Orthorhombic CsCrSiO4 from first principles

The starting structure is that of CsAlSiO4 (Pnma), with Al replaced by Cr.

VASP relaxed the atoms and the lattice in PBE+U, with PBE PAW potentials (O, Si, Cr_pv, Cs_sv), a 520 eV cutoff, Gaussian smearing of 0.05 eV, U = 3.7 eV on Cr d and 3×4×2 k-points along the computed cell's own vectors. r2SCAN was run once at that geometry, with no U, from the same starting spins. Its potential for Cr has the 3p shell in the core. The spins are collinear and spin–orbit coupling is left out, so no moment has an orbital part. An atom's moment is the part within a sphere round it, so the atoms' moments needn't add up to the cell's. In a test, such moments on V to Ni lay typically 0.2 to 0.4 μB from measured ordered moments. In a test, a search of spin orders like the one below ended with antiparallel spins for three in four known antiferromagnets, and with parallel ones for seven in eight ferromagnets.

Computing times, on virtual CPUs of a shared Intel Xeon server
Method | k-points | Work | Runs | Total CPU time
PBE+U (VASP) | 3×4×2 | 1 cell of 28 atoms, relaxed | 7 | 6.8 h
r2SCAN (VASP) | 3×4×2 | 1 cell of 28 atoms, fixed geometry | 1 | 72 min
A total includes any relaxation, mostly from another method's geometry, and further runs for band edges, spin states, other properties or references, whose cells and meshes can differ.

A machine-learned potential finds that the relaxed structure, once disturbed, distorts and gains about 30 meV per atom or more. The PBE+U formation energy is against the pure elements, each relaxed by the same method but with no U on Cr. It includes the fitted corrections of Wang et al. (2021) that the Materials Project uses: −0.687 eV for each O and −1.999 eV for each Cr. In a test on known compounds, such values lay typically 0.05 eV per atom from measured enthalpies, and over 0.18 in one case of ten. It doesn't show whether the crystal is stable against other compounds.

Net spin moment of the 28-atom cell: PBE+U gives 12.00 μB, r2SCAN gives 12.00 μB
Formation energy: PBE+U gives −2.563 eV/atom
Volume: PBE+U gives 18.63 Å³ per atom

In PBE+U the state given has parallel spins, and a gap at the computed k-points. Its spins started with sizes of 4 μB on Cr. The crystal was first relaxed from a start with parallel spins, and two other patterns of signs were then tried at that geometry. The first state is the one given. The nearest other had antiparallel spins that cancel, and lay 3 meV per atom of Cr above it. So small a difference leaves the true order open. The relaxation kept the symmetry of the atoms and their starting spins. Any distortions of under 0.02 Å were then averaged out.

The crystal is orthorhombic (Pnma). Its 28-atom cell in extended XYZ format, in Å:
28
Lattice="9.2203 0 0 0 5.473 0 0 0 10.3386" pbc="T T T"
O 2.801 4.105 2.226
O 6.931 2.769 5.178
O 6.931 5.44 5.178
O 2.321 5.44 10.33
O 7.411 4.105 2.944
O 6.42 1.368 8.113
O 2.289 2.704 5.161
O 1.809 1.368 7.395
O 2.289 0.033 5.161
O 6.899 0.033 0.008
O 4.3 1.368 6.418
O 2.321 2.769 10.33
O 6.899 2.704 0.008
O 4.921 4.105 3.921
O 8.91 1.368 9.09
O 0.31 4.105 1.249
Si 7.328 1.368 9.482
Si 2.718 1.368 6.026
Si 6.502 4.105 4.312
Si 1.892 4.105 0.857
Cr 3.047 4.105 4.12
Cr 7.657 4.105 1.049
Cr 6.174 1.368 6.218
Cr 1.564 1.368 9.29
Cs 4.667 4.105 8.491
Cs 4.553 1.368 1.848
Cs 9.164 1.368 3.322
Cs 0.057 4.105 7.017

Spin moments in μB, in the same order of atoms:
PBE+U: 0.00 0.00 0.00 0.00 0.00 0.00 0.00 0.00 0.00 0.00 0.00 0.00 0.00 0.00 0.00 0.00 0.01 0.01 0.01 0.01 2.86 2.86 2.86 2.86 0.00 0.00 0.00 0.00
r2SCAN: 0.01 0.01 0.01 0.01 0.01 0.01 0.01 0.01 0.01 0.01 0.02 0.01 0.01 0.02 0.02 0.02 0.01 0.01 0.01 0.01 2.78 2.78 2.78 2.78 0.00 0.00 0.00 0.00